Relaxed structures: V3Al

In V3Al, one Al atom in 8 was replaced by Mn or Fe. All runs used one cell of 32 atoms, in which the atoms and the lattice relaxed.

Mn substituting for Al in V3Al (Pm-3n), 1 in 8, spin-polarized, relaxed in r2SCAN:
{"group": "Im-3", "cell": {"a": 9.546}, "sites": [["Al", "6b", 0, 0, 0.5], ["Al", "8c", 0.25, 0.25, 0.25], ["Mn", "2a", 0, 0, 0], ["V", "24g", 0, 0.1222, 0.247], ["V", "24g", 0, 0.3761, 0.2491]]}

Mn substituting for Al in V3Al (Pm-3n), 1 in 8, spin-polarized, relaxed in PBEsol:
{"group": "Im-3", "cell": {"a": 9.464}, "sites": [["Al", "6b", 0, 0, 0.5], ["Al", "8c", 0.25, 0.25, 0.25], ["Mn", "2a", 0, 0, 0], ["V", "24g", 0, 0.1226, 0.2441], ["V", "24g", 0, 0.376, 0.2489]]}

Fe substituting for Al in V3Al (Pm-3n), 1 in 8, spin-polarized, relaxed in r2SCAN:
{"group": "Im-3", "cell": {"a": 9.535}, "sites": [["Al", "6b", 0, 0, 0.5], ["Al", "8c", 0.25, 0.25, 0.25], ["Fe", "2a", 0, 0, 0], ["V", "24g", 0, 0.1218, 0.2464], ["V", "24g", 0, 0.3752, 0.2488]]}

Fe substituting for Al in V3Al (Pm-3n), 1 in 8, spin-polarized, relaxed in PBEsol:
{"group": "Im-3", "cell": {"a": 9.458}, "sites": [["Al", "6b", 0, 0, 0.5], ["Al", "8c", 0.25, 0.25, 0.25], ["Fe", "2a", 0, 0, 0], ["V", "24g", 0, 0.1218, 0.2443], ["V", "24g", 0, 0.3746, 0.249]]}

Fe substituting for Al in V3Al (Pm-3n), 1 in 8, spin-polarized, relaxed in r2SCAN+rVV10:
{"group": "Im-3", "cell": {"a": 9.512}, "sites": [["Al", "6b", 0, 0, 0.5], ["Al", "8c", 0.25, 0.25, 0.25], ["Fe", "2a", 0, 0, 0], ["V", "24g", 0, 0.122, 0.2462], ["V", "24g", 0, 0.3752, 0.2487]]}
